Relaxed structures: Sc2In2GaN5

Hydrostatic pressure was applied to Sc2In2GaN5. The atoms and the lattice relaxed at each pressure.

Sc2In2GaN5 (R3m), at 5 GPa, relaxed in PBEsol (VASP):
{"group": "R3m", "cell": {"a": 3.178, "c": 38.178}, "sites": [["Ga", "3a", 0, 0, 0.0014], ["In", "3a", 0, 0, 0.6016], ["In", "3a", 0, 0, 0.7989], ["N", "3a", 0, 0, 0.0966], ["N", "3a", 0, 0, 0.3046], ["N", "3a", 0, 0, 0.5014], ["N", "3a", 0, 0, 0.6984], ["N", "3a", 0, 0, 0.8993], ["Sc", "3a", 0, 0, 0.2002], ["Sc", "3a", 0, 0, 0.3976]]}

Sc2In2GaN5 (R3m), at 10 GPa, relaxed in PBEsol (VASP):
{"group": "R3m", "cell": {"a": 3.156, "c": 37.889}, "sites": [["Ga", "3a", 0, 0, 0.0014], ["In", "3a", 0, 0, 0.6016], ["In", "3a", 0, 0, 0.7989], ["N", "3a", 0, 0, 0.0966], ["N", "3a", 0, 0, 0.3046], ["N", "3a", 0, 0, 0.5014], ["N", "3a", 0, 0, 0.6983], ["N", "3a", 0, 0, 0.8994], ["Sc", "3a", 0, 0, 0.2003], ["Sc", "3a", 0, 0, 0.3975]]}

Sc2In2GaN5 (R3m), at 20 GPa, relaxed in PBEsol (VASP):
{"group": "R3m", "cell": {"a": 3.118, "c": 37.38}, "sites": [["Ga", "3a", 0, 0, 0.9986], ["In", "3a", 0, 0, 0.2011], ["In", "3a", 0, 0, 0.3983], ["N", "3a", 0, 0, 0.1006], ["N", "3a", 0, 0, 0.3018], ["N", "3a", 0, 0, 0.4986], ["N", "3a", 0, 0, 0.6953], ["N", "3a", 0, 0, 0.9035], ["Sc", "3a", 0, 0, 0.6026], ["Sc", "3a", 0, 0, 0.7997]]}
